In4Al2AsSb5 (P3m1)

In4Al2AsSb5 was modelled from In4Al2PSb5 (Cm; itself made from InSb by substitution) by replacing P by As.

How was it computed?
We optimised the atoms and lattice with plane-wave r2SCAN in VASP, keeping the symmetry. For comparison we relaxed it with PBEsol (VASP) and the machine-learned potential SevenNet-0.

Computing times, on virtual CPUs of a shared server
Method | k-points | One run
r2SCAN (VASP) | 9×9×2 | not given
r2SCAN (GPAW) | 9×9×2 | 5.5 min on 8 CPUs
PBEsol (VASP) | 9×9×2 | not given
r2SCAN+rVV10 (VASP) | 9×9×2 | not given
SevenNet-0 | n/a | under 1 s on 1 CPU
One run is the wall time to compute the 12-atom cell from scratch, at fixed geometry with those k-points, plus any analysis of its bands, orbitals and charges, which differs between methods.

Where are the atoms?
The crystal is trigonal (P3m1). Its primitive cell in extended XYZ format, in Å:
12
Lattice="0 -4.4756 0 -3.876 2.2378 0 0 0 -22.197" pbc="T T T"
Al -1.292 -2.238 -21.885
Al -1.292 -2.238 -14.848
As -2.584 0 -21.249
In -2.584 0 -18.586
In -2.584 0 -11.167
In -2.584 0 -3.42
In -1.292 -2.238 -7.292
Sb -1.292 -2.238 -17.526
Sb -2.584 0 -14.007
Sb -1.292 -2.238 -10.119
Sb -2.584 0 -6.248
Sb -1.292 -2.238 -2.372

What is known of its stability?
At 0 K, SevenNet-0 finds no imaginary vibration in a supercell of 48 atoms.

What does the calculation predict?
Property | r2SCAN | PBEsol | SevenNet-0
Formation energy (eV/atom) | −0.233 | −0.074 | −0.144
Volume per atom (Å³) | 32.09 | 31.65 | 33.10
Bulk modulus (GPa) | n/a | n/a | 42

It has no band gap in r2SCAN.